Relaxed structures: MnFePtNi3

In MnFePtNi3, a fraction x of the Mn atoms was replaced by Cu. Every composition used one cell of 12 atoms with 2 of these sites, and the atoms and the lattice relaxed.

MnCuFe2Pt2Ni6 (I4mm), spin-polarized, relaxed in r2SCAN:
{"group": "I4mm", "cell": {"a": 3.736, "c": 20.697}, "sites": [["Cu", "2a", 0, 0, 0.1635], ["Fe", "2a", 0, 0, 0.0032], ["Fe", "2a", 0, 0, 0.5031], ["Mn", "2a", 0, 0, 0.6632], ["Ni", "4b", 0, 0.5, 0.0812], ["Ni", "4b", 0, 0.5, 0.2447], ["Ni", "4b", 0, 0.5, 0.4242], ["Pt", "2a", 0, 0, 0.3317], ["Pt", "2a", 0, 0, 0.835]]}

CuFePtNi3 (P4mm), spin-polarized, relaxed in PBEsol:
{"group": "P4mm", "cell": {"a": 2.592, "c": 10.342}, "sites": [["Cu", "1b", 0.5, 0.5, 0.3268], ["Fe", "1b", 0.5, 0.5, 0.0084], ["Ni", "1a", 0, 0, 0.1651], ["Ni", "1a", 0, 0, 0.4872], ["Ni", "1a", 0, 0, 0.8478], ["Pt", "1b", 0.5, 0.5, 0.6647]]}

CuFePtNi3 (P4mm), spin-polarized, relaxed in r2SCAN:
{"group": "P4mm", "cell": {"a": 2.647, "c": 10.157}, "sites": [["Cu", "1a", 0, 0, 0.3266], ["Fe", "1a", 0, 0, 0.0092], ["Ni", "1b", 0.5, 0.5, 0.1651], ["Ni", "1b", 0.5, 0.5, 0.4864], ["Ni", "1b", 0.5, 0.5, 0.8489], ["Pt", "1a", 0, 0, 0.6638]]}
